Relaxed structures from a DFT study of B on O's site in HfO2 (P42/nmc)

They can include metastable forms and reference structures, such as a clean host or a free molecule. Learned potentials proposed many of the starting structures, and made any amorphous part.

A periodic cell (BHf20O39, charge -3), relaxed in r2SCAN:
60
Lattice="3.5764 7.1528 -5.2019 3.5764 7.1528 5.2019 7.1528 -3.5764 -5.2019" pbc="T T T"
O 9.847 2.66 -8.109
O 8.054 4.383 -7.47
Hf 6.245 4.441 -6.546
Hf 9.83 4.386 -6.498
O 13.045 9.848 -5.579
O 9.959 2.596 -5.518
O 6.258 2.686 -5.463
O 6.581 6.154 -5.528
O 9.852 6.178 -5.511
O 8.072 0.824 -4.93
O 8.226 4.335 -4.862
O 4.433 4.545 -4.928
O 11.465 8.033 -4.854
O 8.253 7.982 -4.818
Hf 11.604 6.231 -3.959
Hf 8.01 -0.989 -3.863
Hf 8.065 6.145 -3.915
Hf 4.513 6.349 -3.854
Hf 8.047 9.804 -3.93
Hf 11.627 9.868 -3.933
Hf 8.046 2.583 -3.84
Hf 4.473 2.783 -3.845
O 6.216 -0.899 -2.875
O 9.873 2.603 -2.922
O 6.258 2.681 -2.902
O 2.651 2.768 -2.923
O 6.309 6.26 -2.871
O 9.855 6.292 -2.877
O 9.837 9.835 -2.885
O 6.248 9.853 -2.905
O 4.469 0.907 -2.309
O 8.012 0.948 -2.273
O 4.511 4.418 -2.272
O 8.05 4.45 -2.306
O 4.474 8.045 -2.304
O 8.046 8.132 -2.268
O 11.63 8.08 -2.288
O 8.041 11.583 -2.288
Hf 2.551 0.834 -1.278
Hf 2.701 4.401 -1.331
Hf 9.973 4.529 -1.294
Hf 6.271 8.134 -1.297
Hf 9.852 8.078 -1.336
Hf 6.243 11.697 -1.326
Hf 6.205 0.862 -1.245
Hf 6.314 4.505 -1.24
O 3.035 2.674 -0.369
O 6.258 2.681 -0.32
O 6.236 6.344 -0.308
O 9.516 6.356 -0.33
O 6.14 9.92 -0.315
B 0.891 0.887 0.106
O 4.466 8.05 0.195
O 4.627 4.483 0.349
O 7.875 8.182 0.337
O 7.825 4.539 0.391
Hf 4.495 6.289 1.24
Hf 8.034 6.373 1.291
O 6.242 6.215 2.327
O 4.479 8.048 2.639

A periodic cell (BHf20O39, charge -1), relaxed in r2SCAN:
60
Lattice="3.5764 7.1528 -5.2019 3.5764 7.1528 5.2019 7.1528 -3.5764 -5.2019" pbc="T T T"
O 9.794 2.603 -7.874
O 8.028 4.339 -7.31
Hf 6.079 4.412 -6.574
Hf 9.783 4.371 -6.349
O 10.031 6.355 -5.622
O 6.727 5.977 -5.49
O 9.915 2.54 -5.37
O 6.372 2.766 -5.357
O 13.521 10.238 -5.264
O 8.022 8.02 -4.996
O 4.443 4.523 -4.903
O 8.029 0.81 -4.822
O 11.926 8.254 -4.77
O 8.566 4.42 -4.612
Hf 7.911 -1.189 -4.093
Hf 11.715 6.309 -4.13
Hf 4.483 2.743 -3.855
Hf 8.029 6.262 -3.892
Hf 8.009 9.759 -3.865
Hf 8.087 2.577 -3.789
Hf 11.585 9.921 -3.698
Hf 4.434 6.148 -3.583
O 2.699 3.095 -3.067
O 6.141 9.497 -3.125
O 6.187 -0.72 -3.019
O 9.923 6.335 -3.016
O 6.276 6.373 -2.858
O 6.226 2.643 -2.826
O 9.971 2.761 -2.759
O 9.756 9.858 -2.782
O 4.292 0.913 -2.437
O 4.308 8.037 -2.436
O 8.072 8.045 -2.346
O 7.835 11.361 -2.256
O 8.087 1.151 -2.163
O 4.549 4.462 -2.187
O 8.003 4.49 -2.184
O 11.531 8.165 -2.187
Hf 10.034 4.683 -1.734
Hf 6.174 8.138 -1.455
Hf 6.114 0.908 -1.43
Hf 2.6 4.363 -1.301
Hf 2.519 0.604 -1.179
Hf 9.789 8.132 -1.222
Hf 6.321 4.398 -1.09
Hf 6.234 11.936 -1.111
O 6.112 9.924 -0.485
O 2.469 2.521 -0.442
O 9.66 6.271 -0.386
O 6.22 6.33 -0.268
O 6.26 2.565 -0.199
B 0.548 0.311 -0.129
O 4.469 8.035 0.065
O 7.988 8.189 0.213
O 4.515 4.388 0.366
O 7.724 4.514 0.54
Hf 4.492 6.308 1.159
Hf 7.955 6.402 1.245
O 6.152 6.088 2.383
O 4.708 8.237 2.46

A periodic cell (BHf20O39, charge +1), relaxed in r2SCAN:
60
Lattice="3.5764 7.1528 -5.2019 3.5764 7.1528 5.2019 7.1528 -3.5764 -5.2019" pbc="T T T"
O 9.718 2.724 -8.02
O 8.035 4.641 -7.492
Hf 9.87 4.529 -6.553
Hf 6.238 4.514 -6.463
O 5.705 6.424 -5.557
O 6.239 2.65 -5.532
O 9.821 6.242 -5.455
O 13.236 9.702 -5.455
O 9.68 2.793 -5.442
O 7.984 7.991 -4.975
O 8.054 0.87 -4.919
O 4.419 4.389 -4.943
O 7.773 4.597 -4.915
O 11.505 8.014 -4.919
Hf 8.196 -1.118 -4.092
Hf 4.52 2.598 -3.985
Hf 8.075 9.834 -3.965
Hf 8.075 2.727 -3.883
Hf 11.633 6.282 -3.933
Hf 11.582 9.814 -3.94
Hf 4.39 6.124 -3.78
Hf 8.128 6.258 -3.815
O 2.709 2.433 -2.987
O 6.448 -0.947 -2.864
O 6.234 2.797 -2.933
O 9.925 2.899 -2.887
O 6.255 6.2 -2.922
O 6.288 9.793 -2.926
O 9.839 9.892 -2.891
O 9.898 6.101 -2.841
O 4.721 0.844 -2.446
O 8.113 7.973 -2.367
O 11.628 7.956 -2.352
O 8.054 11.667 -2.379
O 8.131 1.136 -2.318
O 4.344 4.484 -2.322
O 7.974 4.467 -2.335
O 4.503 7.933 -2.347
Hf 2.971 1.052 -1.401
Hf 6.164 4.463 -1.359
Hf 6.415 0.867 -1.321
Hf 6.311 7.989 -1.34
Hf 9.875 7.979 -1.257
Hf 6.315 11.579 -1.33
Hf 9.661 4.355 -1.238
Hf 2.586 4.616 -1.227
O 6.182 9.802 -0.359
O 6.194 2.67 -0.315
O 2.798 2.809 -0.348
O 6.194 6.24 -0.324
B 1.22 0.52 -0.196
O 9.864 6.193 -0.221
O 8.05 7.986 0.195
O 4.461 4.512 0.261
O 8.036 4.462 0.288
O 4.439 8.033 0.392
Hf 4.566 6.224 1.299
Hf 8.193 6.246 1.356
O 6.301 6.431 2.314
O 4.498 8.095 3.602

A periodic cell (BHf20O39, charge +3), relaxed in r2SCAN:
60
Lattice="3.5764 7.1528 -5.2019 3.5764 7.1528 5.2019 7.1528 -3.5764 -5.2019" pbc="T T T"
O 9.713 2.669 -8.013
O 7.981 4.523 -7.579
Hf 6.193 4.482 -6.467
Hf 9.788 4.559 -6.517
O 5.743 6.429 -5.556
O 10.019 6.363 -5.497
O 6.308 2.672 -5.445
O 9.722 2.76 -5.449
O 7.921 4.652 -5.021
O 7.947 7.961 -5.019
O 11.838 8.27 -4.993
O 8.054 0.86 -4.938
O 4.494 4.393 -4.88
Hf 8.082 -1.043 -3.976
Hf 11.701 6.397 -4.044
Hf 4.517 2.611 -3.945
Hf 8.053 2.725 -3.943
Hf 7.98 9.775 -3.944
Hf 8.096 6.288 -3.808
Hf 11.488 9.893 -3.761
Hf 4.417 6.124 -3.624
O 6.332 -1.017 -2.911
O 2.702 2.502 -2.922
O 9.823 2.871 -2.869
O 9.905 6.074 -2.903
O 6.274 6.289 -2.862
O 6.247 9.739 -2.886
O 6.258 2.715 -2.85
O 9.737 9.89 -2.79
O 4.695 0.827 -2.471
O 8.145 0.978 -2.391
O 7.894 4.506 -2.432
O 8.107 7.978 -2.373
O 11.568 7.993 -2.396
O 4.385 4.468 -2.261
O 4.449 7.93 -2.254
O 8.032 11.717 -2.347
Hf 2.989 0.981 -1.452
Hf 6.422 0.957 -1.378
Hf 9.586 4.557 -1.414
Hf 6.172 4.417 -1.278
Hf 6.285 7.997 -1.297
Hf 9.846 8.044 -1.254
Hf 6.315 11.662 -1.288
Hf 2.568 4.532 -1.204
B 0.933 0.129 -0.42
O 2.636 2.643 -0.289
O 6.26 6.183 -0.255
O 9.854 6.233 -0.264
O 6.208 9.85 -0.331
O 6.822 13.584 -0.335
O 6.175 2.643 -0.214
O 8.112 4.367 0.181
O 8.031 8.02 0.189
O 4.36 4.46 0.293
O 4.514 8.053 0.455
Hf 4.492 6.222 1.324
Hf 8.091 6.22 1.272
O 6.3 6.399 2.323
O 4.499 7.955 3.491

A periodic cell (BHf20O39, charge -2, atomic moments summing to 0.8 μB), relaxed in r2SCAN:
60
Lattice="3.5764 7.1528 -5.2019 3.5764 7.1528 5.2019 7.1528 -3.5764 -5.2019" pbc="T T T"
O 9.855 2.663 -8.09
O 8.058 4.387 -7.478
Hf 6.25 4.436 -6.555
Hf 9.834 4.402 -6.485
O 9.938 2.6 -5.508
O 6.258 2.694 -5.455
O 6.569 6.157 -5.543
O 9.882 6.213 -5.519
O 13.182 9.921 -5.533
O 8.061 0.828 -4.919
O 8.233 4.358 -4.867
O 4.433 4.548 -4.915
O 11.549 8.077 -4.876
O 8.241 7.993 -4.844
Hf 11.629 6.253 -3.979
Hf 8.047 2.6 -3.851
Hf 4.475 2.778 -3.852
Hf 8.067 6.169 -3.931
Hf 8.041 9.786 -3.916
Hf 11.643 9.891 -3.91
Hf 8.019 -0.95 -3.814
Hf 4.52 6.326 -3.821
O 6.217 -0.903 -2.894
O 9.86 2.638 -2.905
O 6.259 2.668 -2.89
O 2.663 2.75 -2.908
O 6.309 6.285 -2.875
O 9.862 6.275 -2.898
O 6.256 9.85 -2.884
O 9.838 9.841 -2.881
O 4.479 0.901 -2.32
O 8.029 0.948 -2.273
O 4.507 4.422 -2.271
O 8.032 4.456 -2.316
O 4.476 8.055 -2.294
O 8.053 8.131 -2.286
O 11.635 8.07 -2.288
O 8.039 11.612 -2.287
Hf 2.582 0.796 -1.353
Hf 9.943 4.574 -1.374
Hf 6.217 0.889 -1.256
Hf 2.702 4.383 -1.303
Hf 6.277 8.13 -1.291
Hf 9.855 8.097 -1.341
Hf 6.249 11.725 -1.294
Hf 6.306 4.493 -1.236
O 9.499 6.362 -0.368
O 2.903 2.615 -0.326
O 6.253 2.685 -0.302
O 6.217 6.323 -0.305
O 6.151 9.924 -0.31
B 0.886 0.901 0.104
O 4.466 8.05 0.201
O 4.546 4.454 0.328
O 7.864 8.177 0.328
O 7.833 4.531 0.375
Hf 4.475 6.275 1.23
Hf 8.032 6.367 1.264
O 6.241 6.236 2.316
O 4.482 8.052 2.638

A periodic cell (BHf20O39, atomic moments summing to 0.7 μB), relaxed in r2SCAN:
60
Lattice="3.5764 7.1528 -5.2019 3.5764 7.1528 5.2019 7.1528 -3.5764 -5.2019" pbc="T T T"
O 9.764 2.617 -7.878
O 8.027 4.412 -7.357
Hf 6.105 4.415 -6.556
Hf 9.784 4.395 -6.358
O 10.045 6.368 -5.613
O 6.584 6.055 -5.486
O 9.883 2.566 -5.37
O 6.358 2.755 -5.357
O 13.685 10.22 -5.312
O 7.993 8.032 -5.009
O 4.455 4.527 -4.896
O 8.014 0.819 -4.819
O 11.975 8.263 -4.771
O 8.47 4.454 -4.679
Hf 7.953 -1.15 -4.061
Hf 11.721 6.308 -4.115
Hf 4.479 2.724 -3.881
Hf 7.993 6.285 -3.904
Hf 8.079 2.608 -3.799
Hf 8.013 9.761 -3.85
Hf 11.543 9.896 -3.685
Hf 4.409 6.126 -3.555
O 6.153 9.536 -3.079
O 6.208 -0.723 -3.012
O 2.709 3.058 -3.038
O 9.896 6.311 -3.033
O 6.212 2.654 -2.816
O 9.97 2.77 -2.77
O 6.268 6.364 -2.847
O 9.752 9.857 -2.759
O 4.312 0.911 -2.433
O 4.32 8.025 -2.421
O 8.075 8.03 -2.35
O 7.873 11.408 -2.254
O 8.091 1.139 -2.176
O 4.531 4.486 -2.177
O 7.992 4.457 -2.22
O 11.518 8.134 -2.198
Hf 10.001 4.69 -1.762
Hf 6.142 0.907 -1.443
Hf 6.185 8.101 -1.432
Hf 2.591 4.38 -1.288
Hf 2.599 0.683 -1.238
Hf 9.784 8.11 -1.2
Hf 6.317 4.37 -1.105
Hf 6.234 11.884 -1.13
O 6.148 9.903 -0.455
O 2.451 2.536 -0.419
O 9.673 6.235 -0.381
O 6.225 6.292 -0.263
O 6.263 2.547 -0.175
B 0.543 0.387 -0.087
O 4.471 8.032 0.079
O 7.996 8.143 0.226
O 4.481 4.372 0.355
O 7.782 4.465 0.488
Hf 4.491 6.287 1.155
Hf 7.968 6.335 1.254
O 6.154 6.106 2.374
O 4.694 8.226 2.481

A periodic cell (BHf20O39, charge +2, atomic moments summing to 0.7 μB), relaxed in r2SCAN:
60
Lattice="3.5764 7.1528 -5.2019 3.5764 7.1528 5.2019 7.1528 -3.5764 -5.2019" pbc="T T T"
O 9.811 2.739 -8.121
O 7.974 4.523 -7.593
Hf 9.783 4.514 -6.529
Hf 6.227 4.556 -6.462
O 6.805 -1.152 -5.489
O 6.263 2.729 -5.525
O 9.888 2.686 -5.545
O 9.907 6.279 -5.496
O 13.343 9.776 -5.534
B 7.746 -2.298 -5.405
O 6.232 6.322 -5.408
O 8.056 4.527 -5.024
O 8.07 8.051 -4.951
O 8.039 0.952 -4.938
O 4.462 4.497 -4.914
O 11.673 8.021 -4.941
Hf 7.992 2.757 -3.997
Hf 4.38 6.404 -3.999
Hf 11.62 9.854 -3.967
Hf 4.448 2.623 -3.892
Hf 7.942 6.269 -3.866
Hf 11.557 6.298 -3.903
Hf 8.078 9.819 -3.91
Hf 8.12 -0.75 -3.728
O 9.808 2.918 -2.974
O 6.258 -0.863 -2.885
O 2.614 2.451 -2.869
O 6.275 2.572 -2.925
O 9.802 6.061 -2.869
O 6.11 6.314 -2.856
O 9.843 9.723 -2.879
O 6.37 9.799 -2.791
O 7.788 4.504 -2.477
O 4.561 0.883 -2.365
O 11.63 7.964 -2.364
O 8.055 11.701 -2.357
O 8.172 0.881 -2.319
O 4.379 4.273 -2.339
O 8.068 7.896 -2.323
O 4.457 8.146 -2.306
Hf 9.503 4.338 -1.46
Hf 6.356 0.901 -1.339
Hf 2.895 0.96 -1.269
Hf 2.631 4.463 -1.297
Hf 6.097 4.472 -1.316
Hf 6.248 7.986 -1.323
Hf 9.864 8.066 -1.287
Hf 6.357 11.51 -1.205
O 6.333 2.694 -0.301
O 2.764 2.742 -0.215
O 6.234 6.244 -0.242
O 6.403 9.739 -0.224
O 8.112 4.533 0.188
O 8.298 7.902 0.249
O 4.525 4.451 0.262
O 4.497 8.048 0.421
Hf 4.456 6.204 1.251
Hf 7.975 6.249 1.384
O 6.2 6.415 2.37
O 4.441 7.999 3.651

A periodic cell (BHf20O39, charge +5), relaxed in r2SCAN:
60
Lattice="3.5764 7.1528 -5.2019 3.5764 7.1528 5.2019 7.1528 -3.5764 -5.2019" pbc="T T T"
O 9.799 2.714 -8.057
O 8.086 4.475 -7.543
Hf 6.305 4.43 -6.479
Hf 9.961 4.555 -6.545
O 5.675 6.429 -5.568
O 6.221 2.626 -5.489
O 9.786 2.782 -5.502
O 9.947 6.359 -5.377
O 6.544 -1.069 -5.334
O 7.913 7.915 -5.103
O 7.822 4.657 -5.001
O 8.06 0.98 -4.921
O 11.909 8.219 -4.937
O 4.433 4.336 -4.834
Hf 4.493 2.505 -3.973
Hf 7.987 2.848 -3.978
Hf 11.693 6.384 -4.012
Hf 7.998 9.691 -4.014
Hf 8.178 6.296 -3.804
Hf 8.13 -0.695 -3.731
Hf 4.462 6.019 -3.682
Hf 11.481 9.901 -3.707
O 6.294 6.42 -2.955
O 9.692 2.918 -2.941
O 9.632 10.243 -2.866
O 6.271 -0.875 -2.779
O 2.633 2.594 -2.809
O 6.268 2.72 -2.841
O 9.973 6.108 -2.767
O 6.445 10.033 -2.737
O 4.581 0.94 -2.476
O 4.543 8.144 -2.487
O 7.893 4.62 -2.395
O 8.202 8.019 -2.435
O 11.519 8.154 -2.361
O 8.087 0.837 -2.312
O 4.425 4.529 -2.222
Hf 6.275 0.891 -1.365
Hf 2.865 0.979 -1.442
Hf 9.627 4.511 -1.406
Hf 6.349 7.917 -1.357
Hf 6.209 4.354 -1.246
Hf 2.591 4.532 -1.205
Hf 6.259 11.504 -1.183
Hf 9.891 7.881 -1.144
O 6.138 6.175 -0.327
O 6.847 13.604 -0.33
O 6.185 2.589 -0.177
O 6.277 9.722 -0.221
O 2.474 2.552 -0.143
O 8.107 4.366 0.18
O 8.103 7.865 0.152
O 4.448 8.086 0.286
O 4.271 4.417 0.378
Hf 4.428 6.283 1.237
Hf 8.099 6.143 1.328
O 6.354 6.364 2.254
O 4.433 5.189 3.191
O 4.471 7.669 3.219
B 4.463 6.422 4.02

A periodic cell (BHf20O39, charge +4, atomic moments summing to 0.6 μB), relaxed in r2SCAN:
60
Lattice="3.5764 7.1528 -5.2019 3.5764 7.1528 5.2019 7.1528 -3.5764 -5.2019" pbc="T T T"
O 9.794 2.78 -8.089
O 8.055 4.497 -7.522
Hf 6.295 4.397 -6.453
Hf 9.923 4.561 -6.475
O 5.682 6.362 -5.639
O 6.241 2.615 -5.469
O 9.787 2.744 -5.501
O 9.922 6.392 -5.359
O 7.869 7.902 -5.082
O 7.859 4.618 -4.979
O 8.057 0.916 -4.922
O 11.901 8.227 -4.948
O 4.462 4.358 -4.819
Hf 4.484 2.543 -3.954
Hf 7.993 2.758 -3.976
Hf 11.687 6.399 -3.993
Hf 8.007 9.682 -4.025
Hf 8.116 -0.891 -3.801
Hf 8.192 6.279 -3.797
Hf 4.465 6.174 -3.744
Hf 11.489 9.91 -3.7
O 6.306 6.533 -3.025
O 9.675 2.93 -2.946
O 9.639 10.222 -2.854
O 6.264 -0.899 -2.787
O 2.64 2.606 -2.809
O 6.273 2.727 -2.825
O 6.445 9.966 -2.761
O 9.991 6.103 -2.75
O 4.578 0.945 -2.456
O 8.252 8.021 -2.439
O 11.543 8.157 -2.367
O 8.094 0.816 -2.336
O 7.871 4.681 -2.349
O 4.435 4.593 -2.239
O 4.54 8.184 -2.244
Hf 6.305 0.887 -1.393
Hf 2.853 0.97 -1.417
Hf 9.619 4.503 -1.39
Hf 6.403 7.947 -1.385
Hf 6.17 4.36 -1.219
Hf 2.621 4.514 -1.228
Hf 6.236 11.486 -1.212
Hf 9.91 7.886 -1.142
O 6.136 6.213 -0.354
O 6.811 13.52 -0.405
O 2.554 2.62 -0.208
O 6.183 2.569 -0.181
O 6.264 9.726 -0.21
O 10.052 6.106 -0.147
O 8.097 4.365 0.2
O 8.11 7.9 0.163
O 4.351 4.419 0.36
O 4.353 8.11 0.411
Hf 4.437 6.293 1.241
Hf 8.099 6.161 1.326
O 6.343 6.408 2.211
O 4.431 5.138 3.142
O 4.461 7.643 3.219
B 4.456 6.377 3.979

A periodic cell (BHf20O39, charge -3), relaxed in r2SCAN:
60
Lattice="3.5764 7.1528 -5.2019 3.5764 7.1528 5.2019 7.1528 -3.5764 -5.2019" pbc="T T T"
O 9.894 2.847 -8.285
O 8.055 4.545 -7.54
Hf 9.873 4.413 -6.609
Hf 6.294 4.459 -6.52
O 10.225 2.633 -5.735
O 6.199 2.679 -5.375
O 9.861 6.105 -5.411
O 6.566 6.169 -5.424
O 8.181 0.88 -4.99
O 8.224 4.208 -4.981
O 4.457 4.672 -4.966
O 11.448 8.017 -4.839
O 8.456 7.961 -4.576
Hf 4.406 2.89 -3.958
Hf 8.139 6.041 -3.99
Hf 11.705 9.883 -4.039
Hf 8.025 -0.932 -3.853
Hf 11.61 6.256 -3.882
Hf 7.908 2.555 -3.753
Hf 4.668 6.47 -3.845
Hf 8.107 9.8 -3.809
O 9.847 2.334 -3.151
O 6.085 2.458 -2.853
O 6.253 9.906 -2.896
O 6.291 -0.955 -2.808
O 2.687 2.609 -2.813
O 6.48 6.387 -2.802
O 10.013 9.838 -2.845
O 9.824 6.361 -2.733
O 7.997 4.331 -2.447
O 4.551 4.459 -2.352
O 7.972 0.916 -2.264
O 11.812 8.035 -2.327
O 4.572 8.068 -2.301
O 8.12 11.441 -2.272
O 4.444 0.535 -2.024
O 8.128 8.427 -2.013
Hf 2.461 0.817 -1.385
Hf 10.018 8.132 -1.375
Hf 6.284 11.701 -1.434
Hf 2.832 4.308 -1.22
Hf 6.304 4.53 -1.219
Hf 6.33 8.149 -1.19
Hf 6.207 0.857 -1.143
Hf 9.864 4.687 -1.12
O 9.415 2.711 -0.565
O 3.173 2.564 -0.325
O 6.335 2.727 -0.294
O 6.221 6.301 -0.275
O 9.547 6.557 -0.164
O 6.237 10.022 -0.245
B 0.885 0.966 0.074
O 4.608 8.135 0.205
O 4.631 4.449 0.329
O 8.001 4.599 0.271
O 7.651 8.163 0.607
Hf 4.458 6.334 1.149
Hf 8.038 6.368 1.453
O 6.134 6.205 2.375
O 4.28 7.994 2.614

A periodic cell (BHf20O39, charge -2, atomic moments summing to 0.7 μB), relaxed in r2SCAN:
60
Lattice="3.5764 7.1528 -5.2019 3.5764 7.1528 5.2019 7.1528 -3.5764 -5.2019" pbc="T T T"
O 9.909 2.909 -8.302
O 8.056 4.545 -7.557
Hf 9.883 4.404 -6.613
Hf 6.308 4.444 -6.517
O 10.194 2.611 -5.744
O 6.569 6.183 -5.46
O 6.196 2.672 -5.372
O 9.889 6.125 -5.423
O 8.166 0.875 -4.97
O 8.223 4.224 -4.997
O 4.459 4.666 -4.947
O 11.515 8.05 -4.854
O 8.463 7.972 -4.584
Hf 8.143 6.047 -4.015
Hf 11.708 9.917 -4.033
Hf 4.409 2.886 -3.943
Hf 11.626 6.267 -3.905
Hf 8.05 -0.893 -3.799
Hf 7.915 2.571 -3.765
Hf 4.678 6.432 -3.814
Hf 8.092 9.782 -3.771
O 9.835 2.315 -3.153
O 6.303 -0.957 -2.824
O 6.109 2.537 -2.825
O 2.691 2.576 -2.784
O 6.468 6.354 -2.823
O 9.835 6.368 -2.757
O 10.012 9.836 -2.839
O 6.253 9.91 -2.834
O 8.033 4.349 -2.441
O 7.974 0.922 -2.259
O 4.503 4.458 -2.338
O 11.827 8.035 -2.328
O 4.59 8.066 -2.298
O 8.124 11.457 -2.262
O 4.462 0.568 -2.039
O 8.127 8.404 -2.016
Hf 2.468 0.774 -1.486
Hf 10.033 8.144 -1.385
Hf 6.291 11.715 -1.404
Hf 6.29 4.498 -1.254
Hf 2.807 4.256 -1.176
Hf 9.81 4.752 -1.176
Hf 6.331 8.143 -1.165
Hf 6.217 0.871 -1.133
O 9.54 2.775 -0.546
O 6.356 2.734 -0.277
O 6.189 6.267 -0.297
O 2.994 2.49 -0.221
O 9.53 6.565 -0.196
O 6.237 10.015 -0.214
B 0.893 0.979 0.076
O 8.013 4.605 0.244
O 4.591 8.121 0.206
O 4.564 4.392 0.312
O 7.643 8.155 0.613
Hf 4.44 6.306 1.132
Hf 8.053 6.357 1.438
O 6.142 6.21 2.344
O 4.263 7.966 2.616

A periodic cell (BHf48O95, charge -3), relaxed in r2SCAN:
144
Lattice="0 -7.1528 10.4038 7.1528 -10.7293 0 7.1528 10.7293 0" pbc="T T T"
B 0.879 0.908 0.073
O 8.055 -6.434 0.235
O 8.021 8.262 0.226
O 4.217 -6.171 0.345
O 8.045 -2.777 0.344
O 4.669 -2.716 0.341
O 8.041 0.924 0.32
O 4.653 4.548 0.324
O 8.023 4.616 0.275
O 11.375 -2.707 0.361
O 4.849 0.91 0.405
O 11.263 0.929 0.387
Hf 8.061 -4.62 1.242
Hf 8.045 2.777 1.229
Hf 8.056 6.441 1.244
Hf 11.626 -4.442 1.348
Hf 4.488 -0.88 1.276
Hf 8.047 -0.918 1.259
Hf 11.599 -0.866 1.267
Hf 4.491 2.712 1.262
Hf 11.605 2.728 1.264
Hf 8.046 -8.163 1.385
Hf 4.492 -4.448 1.36
Hf 0.894 -0.75 1.39
O 6.216 -8.011 2.317
O 9.878 -8.027 2.321
O 6.294 -4.49 2.315
O 9.817 -4.503 2.311
O 2.673 -4.404 2.291
O 2.724 -0.904 2.319
O 6.274 -0.916 2.324
O 9.822 -0.907 2.324
O 13.367 -0.909 2.316
O 6.282 2.727 2.305
O 9.814 2.723 2.307
O 6.277 6.298 2.295
O 8.057 4.496 2.809
O 4.472 -6.202 2.908
O 8.053 -6.217 2.914
O 0.896 -2.708 2.896
O 4.488 -2.714 2.924
O 8.058 -2.654 2.925
O 11.621 -2.728 2.931
O 4.483 0.901 2.924
O 8.047 0.887 2.879
O 11.617 0.905 2.919
O 4.483 4.514 2.903
O 8.048 -9.821 2.98
Hf 6.304 4.472 3.843
Hf 6.211 -9.808 3.945
Hf 2.647 -6.271 3.852
Hf 6.261 -6.222 3.902
Hf 9.849 -6.216 3.891
Hf 2.685 -2.675 3.907
Hf 13.416 -2.672 3.905
Hf 6.281 -2.647 3.891
Hf 9.828 -2.648 3.895
Hf 2.727 0.928 3.945
Hf 6.284 0.901 3.874
Hf 9.812 0.898 3.869
O 6.293 -11.605 4.909
O 6.31 -8.007 4.916
O 9.842 -7.999 4.923
O 2.68 -4.48 4.884
O 13.481 -4.478 4.881
O 6.272 -4.436 4.915
O 9.876 -4.441 4.912
O 2.711 -0.869 4.91
O 6.236 -0.875 4.918
O 9.922 -0.873 4.911
O 6.31 2.69 4.884
O 9.858 2.682 4.891
O 8.081 4.462 5.329
O 4.555 -9.802 5.525
O 8.079 -9.81 5.546
O 4.509 -6.244 5.497
O 8.065 -6.22 5.5
O 11.646 -6.243 5.488
O 0.928 -2.656 5.469
O 4.449 -2.681 5.517
O 11.693 -2.685 5.525
O 8.075 -2.65 5.492
O 4.451 0.934 5.522
O 8.072 0.875 5.453
Hf 0.889 -4.491 6.412
Hf 8.031 2.711 6.416
Hf 8.05 -11.602 6.516
Hf 4.501 -7.996 6.54
Hf 8.04 -8.004 6.516
Hf 11.571 -7.994 6.537
Hf 4.494 -4.468 6.524
Hf 11.581 -4.474 6.529
Hf 8.035 -4.44 6.518
Hf 4.458 -0.873 6.51
Hf 8.036 -0.878 6.521
Hf 11.624 -0.882 6.512
O 6.259 -11.69 7.502
O 9.839 -11.687 7.5
O 2.669 -8.073 7.475
O 6.279 -8.149 7.51
O 9.809 -8.148 7.52
O 2.675 -4.479 7.478
O 6.273 -4.473 7.507
O 9.807 -4.433 7.506
O 13.409 -4.444 7.47
O 6.259 -0.869 7.506
O 9.824 -0.883 7.495
O 6.251 2.642 7.469
O 0.867 -6.265 7.775
O 8.056 -13.463 8.047
O 8.046 0.919 8.037
O 8.041 -9.973 8.141
O 4.481 -9.901 8.115
O 4.526 -6.299 8.084
O 8.045 -6.288 8.079
O 11.542 -6.272 8.064
O 4.5 -2.672 8.101
O 8.029 -2.625 8.083
O 11.587 -2.646 8.113
O 4.445 0.821 8.123
Hf 6.27 -13.464 9.025
Hf 2.535 -6.245 9.046
Hf 6.265 0.999 9.043
Hf 6.267 -9.89 9.149
Hf 2.675 -9.727 9.051
Hf 13.522 -6.234 9.067
Hf 2.683 -2.747 9.053
Hf 6.263 -2.566 9.149
Hf 9.811 -2.57 9.136
Hf 9.818 -9.883 9.153
Hf 6.261 -6.231 9.157
Hf 9.812 -6.226 9.158
O 5.809 -15.164 10.009
O 3.11 -8.024 10.022
O 12.946 -8.03 10.004
O 3.116 -4.471 10.016
O 6.301 -11.745 10.119
O 9.769 -11.737 10.107
O 6.413 -8.086 10.075
O 9.676 -8.071 10.085
O 6.386 -4.387 10.071
O 9.673 -4.387 10.065
O 6.276 -0.737 10.113
O 9.737 -0.737 10.093
